Computed properties of K2VCl5Br (I4mm)

This crystal was modelled from Tl2VCl5Br (I4mm) by replacing Tl by K.

How was it computed?
The geometry is from r2SCAN (VASP, 500 eV cutoff) under symmetry constraints. Values from PBEsol (GPAW) and the machine-learned potential PET-OMat-S follow a separate relaxation.

Computing times, on virtual CPUs of a shared AMD EPYC server
Method | k-points | One run
r2SCAN (VASP) | 6×6×6 | not given
r2SCAN (GPAW) | 6×6×6 | 11 min on 8 CPUs
PBEsol (GPAW) | 6×6×6 | 4.2 min on 8 CPUs
HSE06 (VASP) | 3×3×3 | not given
PET-OMat-S | n/a | under 1 s on 1 CPU
PBEsol+DMFT (w2dynamics) | 6×6×6 | not given
One run is the wall time to compute the 9-atom cell from scratch, at fixed geometry with those k-points, plus any analysis of its bands, orbitals and charges, which differs between methods. DMFT's k-points and times are for primitive cells, which can have fewer atoms, and one run covers its bands and all the iterations of its loop.

The formation energy's elemental references include the Br2 molecule. The density of states is a broadened average over interpolated bands, and can be 20% or more from the value at the Fermi level itself. The spins were started parallel, and another order may lie lower.

Where are the atoms?
The crystal is tetragonal (I4mm). Its primitive cell in extended XYZ format, in Å:
9
Lattice="0 5.0205 -4.8668 0 5.0205 4.8668 4.8668 -5.0205 0" pbc="T T T"
Cl 0 0.162 0
Cl 2.301 2.517 0
Cl 0 2.517 -2.301
Cl 2.565 -2.503 0
Cl 0 2.517 2.301
V 0 2.494 0
Br 0 4.997 0
K 2.433 0.003 -2.433
K 2.433 0.003 2.433

What is known of its stability?
At 0 K, PET-OMat-S finds it unstable, with imaginary vibration at the zone centre (down to 32i cm⁻¹).

What does the calculation predict?
Property | Method and value
Formation energy (eV/atom) | r2SCAN gives −1.764, PBEsol gives −1.565, PET-OMat-S gives −1.659
Spin moment per atom (μB) | r2SCAN gives 0.11, PBEsol gives 0.11
Volume per atom (Å³) | r2SCAN gives 26.43, PBEsol gives 25.45, PET-OMat-S gives 28.35
Density of states at E_F (states/eV per atom) | r2SCAN gives 0.51, PBEsol gives 0.70

It has no band gap in r2SCAN, and the states at the Fermi level are mainly V d. Dynamical mean-field theory (PBEsol+DMFT in w2dynamics; U = 5.8 eV and J = 0.64 eV on V d; a static U of 3 eV on Br p and 4 eV on Cl p) describes the paramagnet at 600 K. Such results depend on U and J, and some true Mott insulators stay metals. The paramagnet is a bad metal, in which d electrons of V scatter too strongly to form quasiparticles, so it has no mass enhancement. It has unscreened d moments of up to 1.1 μB.